Crystal record: LaScSn (I4/mmm)

LaScSn was built from LaScSb (I4/mmm) by replacing Sb by Ge, then replacing Ge by Sn.

PBEsol: plane-wave DFT, gave the structure
PET-OMAD-S: machine-learned potential, relaxed for itself

Computing times, on virtual CPUs of a shared Intel Xeon (Granite Rapids) server
Method | k-points | One run
PBEsol | 8×8×8 | 99 s on 1 CPU
PET-OMAD-S | n/a | under 1 s on 1 CPU
One run is the wall time to compute the 6-atom cell from scratch, at fixed geometry with those k-points, plus any analysis of its bands, orbitals and charges, which differs between methods.

The density of states is a broadened average over interpolated bands, and can be 20% or more from the value at the Fermi level itself.

Property | Method and value
Formation energy (eV/atom) | PBEsol gives −0.679, PET-OMAD-S gives −0.653
Volume per atom (Å³) | PBEsol gives 28.40, PET-OMAD-S gives 28.36
Bulk modulus (GPa) | PBEsol gives 59
Density of states at E_F (states/eV per atom) | PBEsol gives 1.50
Shear modulus (GPa) | PBEsol gives 21
Highest phonon at Γ (cm⁻¹) | PBEsol gives 214, PET-OMAD-S gives 208

It has no band gap in PBEsol, and the states at the Fermi level are mainly La d and Sc d.

At 0 K, PBEsol finds no imaginary vibration at the zone centre, though PET-OMAD-S finds almost no stiffness against one strain.

Tetragonal, I4/mmm (No. 139), with a = 4.527 Å, c = 16.631 Å
Sc 4c (0, 1/2, 0)
Sn 4e (0, 0, 0.3774)
La 4e (0, 0, 0.1740)